Relaxed structures: Pt2GeSi

In Pt2GeSi, one Ge atom in 8 (site 4 of 4) was replaced by Al, In or Sb. All runs used one cell of 32 atoms, in which the atoms and the lattice relaxed.

Pt2GeSi (Pm), relaxed in r2SCAN:
{"group": "Pm", "cell": {"a": 8.315, "b": 3.647, "c": 8.327, "beta": 93.16}, "sites": [["Ge", "1a", 0.2975, 0, 0.3853], ["Ge", "1a", 0.3867, 0, 0.798], ["Ge", "1a", 0.8007, 0, 0.8826], ["Ge", "1b", 0.1134, 0.5, 0.7014], ["Pt", "1a", 0.0983, 0, 0.9139], ["Pt", "1a", 0.3995, 0, 0.0982], ["Pt", "1a", 0.6001, 0, 0.3897], ["Pt", "1a", 0.8911, 0, 0.5884], ["Pt", "1b", 0.0905, 0.5, 0.402], ["Pt", "1b", 0.4153, 0.5, 0.5918], ["Pt", "1b", 0.598, 0.5, 0.9101], ["Pt", "1b", 0.9068, 0.5, 0.1077], ["Si", "1a", 0.8806, 0, 0.2981], ["Si", "1b", 0.2007, 0.5, 0.1172], ["Si", "1b", 0.62, 0.5, 0.1988], ["Si", "1b", 0.7008, 0.5, 0.6169]]}

Pt2GeSi (Pm), relaxed in PBEsol:
{"group": "Pm", "cell": {"a": 8.262, "b": 3.642, "c": 8.274, "beta": 93.15}, "sites": [["Ge", "1a", 0.296, 0, 0.3853], ["Ge", "1a", 0.3864, 0, 0.7967], ["Ge", "1a", 0.7995, 0, 0.8826], ["Ge", "1b", 0.1134, 0.5, 0.7028], ["Pt", "1a", 0.0992, 0, 0.9167], ["Pt", "1a", 0.4032, 0, 0.0991], ["Pt", "1a", 0.6009, 0, 0.3937], ["Pt", "1a", 0.8947, 0, 0.5894], ["Pt", "1b", 0.0878, 0.5, 0.4009], ["Pt", "1b", 0.4137, 0.5, 0.5895], ["Pt", "1b", 0.5956, 0.5, 0.9088], ["Pt", "1b", 0.9055, 0.5, 0.1046], ["Si", "1a", 0.881, 0, 0.2968], ["Si", "1b", 0.2021, 0.5, 0.1172], ["Si", "1b", 0.619, 0.5, 0.2], ["Si", "1b", 0.7019, 0.5, 0.6161]]}

Al substituting for Ge (site 4 of 4) in Pt2GeSi (Pm), 1 in 8, relaxed in r2SCAN:
32
Lattice="0 -7.2749 0 8.3034 0 -0.0216 -0.4646 3.6374 8.3106" pbc="T T T"
Pt 3.285 -3.637 0.8
Pt 3.26 0 0.814
Pt 7.47 -5.458 0.865
Pt 7.47 -1.817 0.865
Si 1.61 -5.449 0.96
Si 1.61 -1.826 0.96
Si 5.049 -5.454 1.635
Si 5.049 -1.821 1.635
Si 7.177 -3.637 2.463
Si 7.172 0 2.459
Ge 2.288 -3.637 3.173
Pt 4.816 -3.637 3.229
Ge 2.292 0 3.222
Pt 4.8 0 3.231
Pt 0.552 -5.454 3.334
Pt 0.552 -1.821 3.334
Pt 7.134 -3.637 4.884
Pt 3.17 -1.83 4.914
Pt 7.126 0 4.874
Pt 3.17 1.83 4.914
Si 5.528 -1.817 5.128
Si 5.528 1.817 5.128
Ge 0.658 -1.796 5.826
Ge 0.658 1.796 5.826
Ge 2.842 -3.637 6.636
Al 2.837 0 6.61
Ge 6.234 -3.637 7.317
Ge 6.233 0 7.314
Pt 4.527 -1.808 7.55
Pt 4.527 1.808 7.55
Pt 0.387 -3.637 7.574
Pt 0.406 0 7.6

Al substituting for Ge (site 4 of 4) in Pt2GeSi (Pm), 1 in 8, relaxed in PBEsol:
32
Lattice="0 -7.2698 0 8.2508 0 -0.0224 -0.4626 3.6349 8.2554" pbc="T T T"
Pt 7.415 -5.454 0.834
Pt 3.29 -3.635 0.8
Pt 7.415 -1.815 0.834
Pt 3.271 0 0.817
Si 1.612 -5.446 0.953
Si 1.612 -1.824 0.953
Si 5.008 -5.45 1.635
Si 5.008 -1.819 1.635
Si 7.135 -3.635 2.434
Si 7.129 0 2.431
Ge 2.263 -3.635 3.152
Pt 4.79 -3.635 3.239
Ge 2.263 0 3.199
Pt 4.772 0 3.244
Pt 0.529 -5.45 3.304
Pt 0.529 -1.82 3.304
Pt 7.108 0 4.848
Pt 7.121 -3.635 4.858
Pt 3.139 -1.83 4.861
Pt 3.139 1.83 4.861
Si 5.503 -1.818 5.083
Si 5.503 1.818 5.083
Ge 0.649 -1.796 5.799
Ge 0.649 1.796 5.799
Ge 2.82 -3.635 6.58
Al 2.819 0 6.554
Ge 6.184 -3.635 7.267
Ge 6.18 0 7.266
Pt 0.389 -3.635 7.55
Pt 4.48 -1.811 7.489
Pt 4.48 1.811 7.489
Pt 0.403 0 7.57

In substituting for Ge (site 4 of 4) in Pt2GeSi (Pm), 1 in 8, relaxed in r2SCAN:
32
Lattice="0 -7.2955 0 8.3349 0 -0.0185 -0.4634 3.6477 8.3828" pbc="T T T"
Pt 3.28 0 0.823
Pt 7.515 -5.483 0.903
Pt 3.271 -3.648 0.903
Pt 7.515 -1.813 0.903
Si 1.614 -5.466 0.96
Si 1.614 -1.83 0.96
Si 5.082 -5.479 1.663
Si 5.082 -1.816 1.663
Si 7.217 -3.648 2.491
Si 7.194 0 2.502
Ge 2.261 -3.648 3.187
Pt 4.872 -3.648 3.225
Ge 2.301 0 3.237
Pt 4.807 0 3.241
Pt 0.541 -5.481 3.372
Pt 0.541 -1.814 3.372
Pt 7.149 -3.648 4.925
Pt 3.194 -1.941 4.862
Pt 7.112 0 4.926
Pt 3.194 1.941 4.862
Si 5.536 -1.836 5.18
Si 5.536 1.836 5.18
Ge 0.617 -1.811 5.867
Ge 0.617 1.811 5.867
In 2.882 0 6.635
Ge 2.875 -3.648 6.698
Ge 6.318 -3.648 7.383
Ge 6.233 0 7.387
Pt 0.424 -3.648 7.648
Pt 4.607 -1.875 7.655
Pt 0.337 0 7.691
Pt 4.607 1.875 7.655

In substituting for Ge (site 4 of 4) in Pt2GeSi (Pm), 1 in 8, relaxed in PBEsol:
32
Lattice="0 -7.2864 0 8.2807 0 -0.0165 -0.4584 3.6432 8.3238" pbc="T T T"
Pt 3.291 0 0.829
Pt 7.458 -5.478 0.873
Pt 3.285 -3.643 0.895
Pt 7.458 -1.809 0.873
Si 1.617 -5.459 0.955
Si 1.617 -1.827 0.955
Si 5.04 -5.473 1.665
Si 5.04 -1.813 1.665
Si 7.173 -3.643 2.461
Si 7.15 0 2.476
Ge 2.236 -3.643 3.159
Pt 4.843 -3.643 3.238
Ge 2.272 0 3.215
Pt 0.519 -5.473 3.339
Pt 0.519 -1.814 3.339
Pt 4.78 0 3.259
Pt 3.161 -1.935 4.812
Pt 3.161 1.935 4.812
Pt 7.135 -3.643 4.897
Pt 7.098 0 4.901
Si 5.51 -1.834 5.136
Si 5.51 1.834 5.136
Ge 0.612 -1.809 5.838
Ge 0.612 1.809 5.838
Ge 2.854 -3.643 6.642
In 2.861 0 6.576
Ge 6.271 -3.643 7.33
Ge 6.183 0 7.34
Pt 0.43 -3.643 7.62
Pt 4.56 -1.876 7.592
Pt 4.56 1.876 7.592
Pt 0.341 0 7.658

Sb substituting for Ge (site 4 of 4) in Pt2GeSi (Pm), 1 in 8, relaxed in r2SCAN:
32
Lattice="0 -7.3472 0 8.3472 0 0.0022 -0.4432 3.6736 8.3755" pbc="T T T"
Pt 3.296 0 0.822
Pt 7.535 -5.52 0.926
Pt 3.259 -3.674 0.905
Pt 7.535 -1.827 0.926
Si 1.62 -5.52 0.996
Si 1.62 -1.827 0.996
Si 5.107 -5.524 1.676
Si 5.107 -1.823 1.676
Si 7.229 -3.674 2.487
Si 7.218 0 2.51
Ge 2.283 -3.674 3.233
Pt 4.86 -3.674 3.224
Ge 2.313 0 3.214
Pt 4.827 0 3.243
Pt 0.581 -5.521 3.379
Pt 0.581 -1.826 3.379
Pt 7.155 -3.674 4.905
Pt 3.228 -1.918 4.888
Pt 7.147 0 4.932
Pt 3.228 1.918 4.888
Si 5.579 -1.848 5.158
Si 5.579 1.848 5.158
Ge 0.561 -1.867 5.87
Ge 0.561 1.867 5.87
Ge 2.896 -3.674 6.689
Sb 2.873 0 6.659
Ge 6.339 -3.674 7.394
Ge 6.275 0 7.399
Pt 4.63 -1.872 7.648
Pt 4.63 1.872 7.648
Pt 0.449 -3.674 7.677
Pt 0.364 0 7.668

Sb substituting for Ge (site 4 of 4) in Pt2GeSi (Pm), 1 in 8, relaxed in PBEsol:
32
Lattice="0 -7.3309 0 8.2933 0 0.0056 -0.4369 3.6655 8.322" pbc="T T T"
Pt 3.311 0 0.831
Pt 7.476 -5.509 0.896
Pt 3.281 -3.665 0.9
Pt 7.476 -1.822 0.896
Si 1.623 -5.505 0.988
Si 1.623 -1.826 0.988
Si 5.063 -5.513 1.679
Si 5.063 -1.818 1.679
Si 7.187 -3.665 2.461
Si 7.177 0 2.489
Ge 2.254 -3.665 3.203
Pt 4.834 -3.665 3.239
Ge 2.287 0 3.198
Pt 0.552 -5.509 3.346
Pt 0.552 -1.822 3.346
Pt 4.803 0 3.265
Pt 3.192 -1.916 4.84
Pt 3.192 1.916 4.84
Pt 7.137 -3.665 4.883
Pt 7.135 0 4.915
Si 5.55 -1.842 5.121
Si 5.55 1.842 5.121
Ge 0.56 -1.866 5.845
Ge 0.56 1.865 5.845
Ge 2.877 -3.665 6.64
Sb 2.856 0 6.603
Ge 6.296 -3.665 7.346
Ge 6.229 0 7.356
Pt 4.585 -1.871 7.59
Pt 0.374 0 7.646
Pt 4.585 1.87 7.59
Pt 0.461 -3.665 7.658
